Relaxed structures: Ga3AlN4

Biaxial strain was applied to Ga3AlN4 in the (001) plane. Positive strain is tensile. Indices refer to the conventional cell of the ordered crystal (Pm). On the hexagonal axes of the simpler crystal in which Al and Ga aren't told apart, (001) is of the type {10-10}. The atoms and the rest of the lattice relaxed, so that the only stress is the imposed one.

Ga3AlN4 (Pm), -0.75% biaxial strain in the (001) plane, relaxed in PBE (VASP):
{"group": "Pm", "cell": {"a": 5.155, "b": 3.171, "c": 5.557, "beta": 90.04}, "sites": [["Al", "1b", 0.001, 0.5, 0.6671], ["Ga", "1a", 0.0003, 0, 0.1658], ["Ga", "1a", 0.4996, 0, 0.8317], ["Ga", "1b", 0.4996, 0.5, 0.3356], ["N", "1a", 0.1165, 0, 0.8263], ["N", "1a", 0.6197, 0, 0.1649], ["N", "1b", 0.1187, 0.5, 0.3425], ["N", "1b", 0.6321, 0.5, 0.6661]]}

Ga3AlN4 (Pm), -1.5% biaxial strain in the (001) plane, relaxed in PBE (VASP):
{"group": "Pm", "cell": {"a": 5.116, "b": 3.147, "c": 5.583, "beta": 90.03}, "sites": [["Al", "1b", 0.0014, 0.5, 0.6668], ["Ga", "1a", 0.001, 0, 0.1655], ["Ga", "1a", 0.5001, 0, 0.8321], ["Ga", "1b", 0.5002, 0.5, 0.3359], ["N", "1a", 0.116, 0, 0.8275], ["N", "1a", 0.6192, 0, 0.1637], ["N", "1b", 0.1182, 0.5, 0.3436], ["N", "1b", 0.6315, 0.5, 0.665]]}

Ga3AlN4 (Pm), -2.25% biaxial strain in the (001) plane, relaxed in PBE (VASP):
{"group": "Pm", "cell": {"a": 5.077, "b": 3.123, "c": 5.61, "beta": 90.02}, "sites": [["Al", "1b", 0.0019, 0.5, 0.6666], ["Ga", "1a", 0.0017, 0, 0.165], ["Ga", "1a", 0.5007, 0, 0.8325], ["Ga", "1b", 0.5008, 0.5, 0.3363], ["N", "1a", 0.1154, 0, 0.8287], ["N", "1a", 0.6187, 0, 0.1624], ["N", "1b", 0.1175, 0.5, 0.3447], ["N", "1b", 0.6308, 0.5, 0.6637]]}

Ga3AlN4 (Pm), -2.25% biaxial strain in the (001) plane, other dimensions held, relaxed in PBE (VASP):
{"group": "Pm", "cell": {"a": 5.077, "b": 3.123, "c": 5.532, "beta": 90.05}, "sites": [["Al", "1b", 0.0015, 0.5, 0.6669], ["Ga", "1a", 0.001, 0, 0.1653], ["Ga", "1a", 0.5, 0, 0.832], ["Ga", "1b", 0.5002, 0.5, 0.336], ["N", "1a", 0.116, 0, 0.8275], ["N", "1a", 0.6192, 0, 0.1637], ["N", "1b", 0.1181, 0.5, 0.3435], ["N", "1b", 0.6316, 0.5, 0.6651]]}
